Orthorhombic CoSn2Si from first principles

The starting structure is that of CoSn3 (Cmce), with the Sn on one of its sites replaced by Si.

VASP relaxed the atoms and the lattice in PBE, with PBE PAW potentials (Si, Co, Sn_d), a 520 eV cutoff, Gaussian smearing of 0.1 eV and 5×5×5 k-points along the computed cell's own vectors. The spins are collinear and spin–orbit coupling is left out, so no moment has an orbital part. An atom's moment is the part within a sphere round it, so the atoms' moments needn't add up to the cell's.

Computing times, on virtual CPUs of a shared Intel Xeon server
Method | k-points | Work | Runs | Total CPU time
PBE (VASP) | 5×5×5 | 1 cell of 16 atoms, relaxed | 5 | 3.3 h
A total includes any relaxation, mostly from another method's geometry, and further runs for band edges, spin states, other properties or references, whose cells and meshes can differ.

The PBE formation energy is against the pure elements, each relaxed by the same method, and has no fitted corrections. In a test on known compounds, such values lay typically 0.05 eV per atom from measured enthalpies, and over 0.18 in one case of ten. It doesn't show whether the crystal is stable against other compounds.

The crystal is orthorhombic (Cmce). Its 16-atom cell in fractional coordinates:
a, b, c = 8.772, 8.772, 5.993 Å; α, β, γ = 90°, 90°, 39.88°
Si 0.8478 0.1522 0.1516
Si 0.3478 0.6522 0.3484
Si 0.6522 0.3478 0.6516
Si 0.1522 0.8478 0.8484
Co 0.4289 0.4289 0
Co 0.9289 0.9289 0.5
Co 0.5711 0.5711 0
Co 0.0711 0.0711 0.5
Sn 0.0217 0.657 0.1831
Sn 0.5217 0.157 0.3169
Sn 0.157 0.5217 0.6831
Sn 0.657 0.0217 0.8169
Sn 0.343 0.9783 0.1831
Sn 0.843 0.4783 0.3169
Sn 0.4783 0.843 0.6831
Sn 0.9783 0.343 0.8169

Spin moments in μB, in the same order of atoms:
PBE: 0.00 0.00 0.00 0.00 0.00 0.00 0.00 0.00 0.00 0.00 0.00 0.00 0.00 0.00 0.00 0.00

Net spin moment of the 16-atom cell: PBE gives 0.00 μB
Formation energy: PBE gives −0.041 eV/atom
Volume: PBE gives 18.48 Å³ per atom

In PBE the state given has no atom with a moment of 0.1 μB or more, and no gap or one of under 0.1 eV. Its spins started with sizes of 2.5 μB on Co. The crystal was first relaxed from a start with parallel spins, and two other patterns of signs were then tried at that geometry. Both ended with much the same moments as the first. An order that wasn't tried may lie lower. The relaxation kept the symmetry of the atoms and their starting spins. Any distortions of under 0.02 Å were then averaged out.